Relaxed structures: Au7In2Ga2

In Au7In2Ga2, a fraction x of the In atoms was replaced by Cd. Every composition used one cell of 11 atoms with 2 of these sites, and the atoms and the lattice relaxed.

Au7In2Ga2 (C2/m), relaxed in BEEF-vdW (VASP) (doubtful: it relaxed to a cell whose proportions differ from the given one's by over 8%):
{"group": "C2/m", "cell": {"a": 13.167, "b": 9.097, "c": 4.132, "beta": 106.21}, "sites": [["Au", "2a", 0, 0, 0], ["Au", "4i", 0.0853, 0.5, 0.3365], ["Au", "8j", 0.1687, 0.2183, 0.1664], ["Ga", "4i", 0.2187, 0.5, 0.9618], ["In", "4h", 0, 0.2238, 0.5]]}

Au7In2Ga2 (C2/m), relaxed in r2SCAN (our DFT code) (doubtful: it relaxed to a cell whose proportions differ from the given one's by over 8%):
{"group": "C2/m", "cell": {"a": 12.729, "b": 8.875, "c": 4.052, "beta": 106.18}, "sites": [["Au", "2a", 0, 0, 0], ["Au", "4i", 0.0857, 0.5, 0.3387], ["Au", "8j", 0.1687, 0.2193, 0.1663], ["Ga", "4i", 0.2188, 0.5, 0.9629], ["In", "4h", 0, 0.2226, 0.5]]}

Au7In2Ga2 (C2/m), relaxed in HSE12 (our DFT code):
{"group": "C2/m", "cell": {"a": 12.133, "b": 8.914, "c": 4.262, "beta": 107.97}, "sites": [["Au", "2a", 0, 0, 0], ["Au", "4i", 0.0867, 0.5, 0.3475], ["Au", "8j", 0.1711, 0.2211, 0.1747], ["Ga", "4i", 0.2186, 0.5, 0.9778], ["In", "4h", 0, 0.2178, 0.5]]}

Au7CdInGa2 (C2), unstable to distortion according to a learned potential, relaxed in BEEF-vdW (VASP) (doubtful: it relaxed to a cell whose proportions differ from the given one's by over 8%):
{"group": "C2", "cell": {"a": 10.971, "b": 9.112, "c": 4.946, "beta": 111.35}, "sites": [["Au", "2a", 0, 0.9738, 0], ["Au", "4c", 0.0838, 0.504, 0.3353], ["Au", "4c", 0.157, 0.2311, 0.1289], ["Au", "4c", 0.21, 0.7763, 0.2637], ["Cd", "2b", 0, 0.184, 0.5], ["Ga", "4c", 0.1955, 0.5108, 0.9334], ["In", "2b", 0, 0.798, 0.5]]}

Au7CdInGa2 (C2), unstable to distortion according to a learned potential, relaxed in r2SCAN (our DFT code) (doubtful: it relaxed to a cell whose proportions differ from the given one's by over 8%):
{"group": "C2", "cell": {"a": 10.746, "b": 8.884, "c": 4.789, "beta": 110.34}, "sites": [["Au", "2a", 0, 0.9719, 0], ["Au", "4c", 0.0824, 0.5049, 0.3298], ["Au", "4c", 0.1553, 0.2307, 0.1208], ["Au", "4c", 0.2104, 0.7784, 0.2726], ["Cd", "2b", 0, 0.1811, 0.5], ["Ga", "4c", 0.1954, 0.5111, 0.9262], ["In", "2b", 0, 0.7969, 0.5]]}

Au7CdInGa2 (C2), unstable to distortion according to a learned potential, relaxed in HSE06 (our DFT code):
{"group": "C2", "cell": {"a": 10.114, "b": 9.417, "c": 4.899, "beta": 115.75}, "sites": [["Au", "2a", 0, 0.9975, 0], ["Au", "4c", 0.0905, 0.4993, 0.3455], ["Au", "4c", 0.17, 0.2406, 0.1561], ["Au", "4c", 0.1827, 0.7648, 0.2066], ["Cd", "2b", 0, 0.1984, 0.5], ["Ga", "4c", 0.2095, 0.5026, 0.9521], ["In", "2b", 0, 0.7897, 0.5]]}

Au7CdInGa2 (C2), unstable to distortion according to a learned potential, relaxed in HSE12 (our DFT code):
{"group": "C2", "cell": {"a": 10.094, "b": 9.43, "c": 4.904, "beta": 116.41}, "sites": [["Au", "2a", 0, 0.9995, 0], ["Au", "4c", 0.0917, 0.4985, 0.3488], ["Au", "4c", 0.1714, 0.2414, 0.158], ["Au", "4c", 0.1793, 0.764, 0.2001], ["Cd", "2b", 0, 0.2016, 0.5], ["Ga", "4c", 0.2108, 0.5025, 0.9571], ["In", "2b", 0, 0.7858, 0.5]]}

Au7Cd2Ga2 (C2/m), unstable to distortion according to a learned potential, relaxed in r2SCAN (our DFT code):
{"group": "C2/m", "cell": {"a": 10.038, "b": 9.473, "c": 4.881, "beta": 117.61}, "sites": [["Au", "2a", 0, 0, 0], ["Au", "4i", 0.0915, 0.5, 0.3523], ["Au", "8j", 0.1733, 0.2428, 0.1744], ["Cd", "4h", 0, 0.2026, 0.5], ["Ga", "4i", 0.2143, 0.5, 0.9624]]}

Au7Cd2Ga2 (C2/m), unstable to distortion according to a learned potential, relaxed in HSE06 (our DFT code):
{"group": "C2/m", "cell": {"a": 10.063, "b": 9.499, "c": 4.936, "beta": 119.23}, "sites": [["Au", "2a", 0, 0, 0], ["Au", "4i", 0.0939, 0.5, 0.3588], ["Au", "8j", 0.1725, 0.244, 0.1719], ["Cd", "4h", 0, 0.2045, 0.5], ["Ga", "4i", 0.2166, 0.5, 0.9736]]}
